Relaxed structures: AgAlAs2P2

In AgAlAs2P2, one As atom in 8 was replaced by Si or Se. All runs used one cell of 24 atoms, in which the atoms and the lattice relaxed.

AgAlAs2P2 (C2), relaxed in r2SCAN (VASP):
{"group": "C2", "cell": {"a": 10.287, "b": 4.364, "c": 7.291, "beta": 129.39}, "sites": [["Ag", "2a", 0, 0.0188, 0], ["Al", "2b", 0, 0.7412, 0.5], ["As", "4c", 0.2433, 0.12, 0.7005], ["P", "4c", 0.0722, 0.3749, 0.3302]]}

AgAlAs2P2 (C2), relaxed in PBE+D3 (SIESTA):
{"group": "C2", "cell": {"a": 10.288, "b": 4.394, "c": 7.04, "beta": 127.59}, "sites": [["Ag", "2a", 0, 0.0106, 0], ["Al", "2b", 0, 0.7488, 0.5], ["As", "4c", 0.2419, 0.121, 0.717], ["P", "4c", 0.077, 0.3743, 0.3342]]}

Si substituting for As in AgAlAs2P2 (C2), 1 in 8, relaxed in r2SCAN (VASP):
24
Lattice="5.3799 4.3621 4.9299 5.3942 -4.3721 4.9222 5.8407 -4.3822 -5.385" pbc="T T T"
Al 8.425 -5.498 -2.889
P 9.419 -7.089 -1.34
Si 7.432 -3.87 -1.29
P 9.409 -2.714 -1.294
Ag 5.655 -2.201 -0.728
As 9.479 -6.041 0.722
P 7.405 -4.902 0.705
As 9.49 -1.643 0.747
P 7.392 -0.578 0.674
As 3.893 0.487 0.978
Al 13.928 -5.525 2.035
Al 8.292 1.032 2.243
Al 8.312 -3.325 2.254
As 12.731 -3.87 3.552
P 9.201 -4.902 3.84
As 7.123 -1.689 3.792
P 9.203 -0.537 3.832
As 7.112 2.69 3.786
Ag 11.005 -2.111 4.665
Ag 5.395 -4.265 4.876
Ag 5.389 0.079 4.894
P 7.222 -2.746 5.841
P 7.198 1.617 5.826
As 9.275 0.525 5.882

Si substituting for As in AgAlAs2P2 (C2), 1 in 8, relaxed in PBEsol (GPAW):
24
Lattice="5.263 4.2883 4.8797 5.3133 -4.3423 4.8714 5.7803 -4.3548 -5.3614" pbc="T T T"
Al 8.303 -5.451 -2.89
P 9.322 -7.056 -1.373
Si 7.275 -3.841 -1.309
P 9.303 -2.746 -1.321
Ag 5.556 -2.187 -0.659
P 7.246 -0.641 0.648
As 9.404 -5.993 0.701
P 7.295 -4.91 0.688
As 9.386 -1.634 0.721
As 3.873 0.494 0.979
Al 13.734 -5.502 1.984
Al 8.193 -3.304 2.212
Al 8.143 0.993 2.2
As 12.484 -3.87 3.471
As 6.965 -1.686 3.732
As 6.928 2.64 3.724
P 9.079 -4.889 3.782
P 9.082 -0.579 3.764
Ag 10.826 -2.144 4.589
Ag 5.312 -4.242 4.815
Ag 5.292 0.041 4.831
P 7.085 -2.767 5.792
As 9.167 0.515 5.82
P 7.049 1.54 5.771

Si substituting for As in AgAlAs2P2 (C2), 1 in 8, relaxed in PBE+D3 (SIESTA):
24
Lattice="5.1205 4.3845 4.6559 5.137 -4.3836 4.6358 6.061 -4.4077 -5.6308" pbc="T T T"
Ag 6.066 -4.35 -5.523
Al 8.522 -5.491 -3.28
P 9.406 -7.15 -1.728
Si 7.41 -3.881 -1.743
P 9.401 -2.728 -1.663
Ag 5.62 -2.21 -1.248
P 7.356 -4.913 0.291
P 7.319 -0.614 0.26
As 9.479 -6.066 0.383
As 9.486 -1.644 0.431
As 3.96 0.479 0.935
Al 8.094 1.071 1.837
Al 8.146 -3.281 1.856
As 12.395 -3.883 2.802
As 6.803 -1.686 3.339
As 6.779 2.717 3.319
P 8.931 -0.538 3.436
P 8.912 -4.907 3.454
Ag 10.726 -2.174 4.109
Ag 5.132 0.028 4.649
P 6.982 -2.76 5.439
P 6.944 1.618 5.406
As 9.085 0.556 5.533
Al 7.738 -1.076 6.995

Se substituting for As in AgAlAs2P2 (C2), 1 in 8, relaxed in r2SCAN (VASP):
24
Lattice="5.3635 4.2982 4.9173 5.3894 -4.3459 4.9312 5.9373 -4.3303 -5.488" pbc="T T T"
Se 7.481 -3.87 -1.654
P 9.5 -2.731 -1.471
P 9.499 -7.043 -1.439
Ag 5.606 -2.037 0.296
P 7.51 -0.53 0.543
As 9.574 -5.975 0.631
As 9.545 -1.713 0.61
P 7.442 -5.02 0.804
As 3.913 0.531 0.887
Al 13.963 -5.492 1.875
Al 8.34 -3.332 2.199
Al 8.319 1.079 2.15
Al 2.777 -1.139 2.411
As 12.776 -3.839 3.405
As 7.146 -1.665 3.695
P 9.213 -0.534 3.73
As 7.119 2.679 3.668
P 9.253 -4.897 3.774
Ag 11.027 -2.098 4.55
Ag 5.372 -4.291 4.866
Ag 5.387 0.043 4.925
P 7.19 -2.736 5.754
As 9.233 0.466 5.819
P 7.173 1.614 5.793

Se substituting for As in AgAlAs2P2 (C2), 1 in 8, relaxed in PBEsol (GPAW):
24
Lattice="5.2664 4.2721 4.8549 5.2649 -4.2778 4.8616 5.8591 -4.2692 -5.4808" pbc="T T T"
Se 7.32 -3.79 -1.64
P 9.356 -6.965 -1.49
P 9.378 -2.682 -1.512
Ag 11.132 -4.224 -0.614
Ag 5.521 -2.016 0.198
P 7.377 -0.507 0.497
As 9.445 -5.87 0.582
As 9.445 -1.643 0.58
P 7.292 -4.911 0.698
As 3.903 0.55 0.876
Al 13.702 -5.369 1.78
Al 8.189 -3.243 2.137
Al 8.175 1.107 2.091
Al 2.73 -1.101 2.377
As 12.497 -3.723 3.283
As 6.944 -1.611 3.614
P 9.044 -0.529 3.646
As 6.949 2.702 3.584
P 9.096 -4.849 3.682
Ag 10.817 -2.055 4.477
Ag 5.248 -4.248 4.845
P 7.02 -2.708 5.683
As 9.096 0.496 5.742
P 7.006 1.615 5.713

Se substituting for As in AgAlAs2P2 (C2), 1 in 8, relaxed in PBE+D3 (SIESTA):
24
Lattice="5.1829 4.3324 4.734 5.1966 -4.366 4.7471 6.0747 -4.3495 -5.6647" pbc="T T T"
Se 7.385 -3.881 -1.949
P 9.462 -7.076 -1.704
P 9.468 -2.731 -1.73
Ag 5.586 -2.056 0.112
P 7.487 -0.515 0.263
As 9.587 -5.999 0.421
As 9.564 -1.705 0.401
P 7.4 -5.032 0.516
As 3.954 0.544 0.865
Al 13.811 -5.474 1.42
Al 8.229 -3.304 1.931
Al 8.208 1.13 1.877
Al 2.683 -1.106 2.33
As 12.511 -3.839 2.887
As 6.885 2.712 3.338
As 6.9 -1.669 3.375
P 9.06 -4.93 3.506
P 9.006 -0.526 3.459
Ag 10.807 -2.143 4.156
Ag 5.196 0.009 4.697
P 6.985 -2.757 5.484
P 6.96 1.633 5.522
As 9.068 0.472 5.605
Ag 10.365 -0.021 9.42
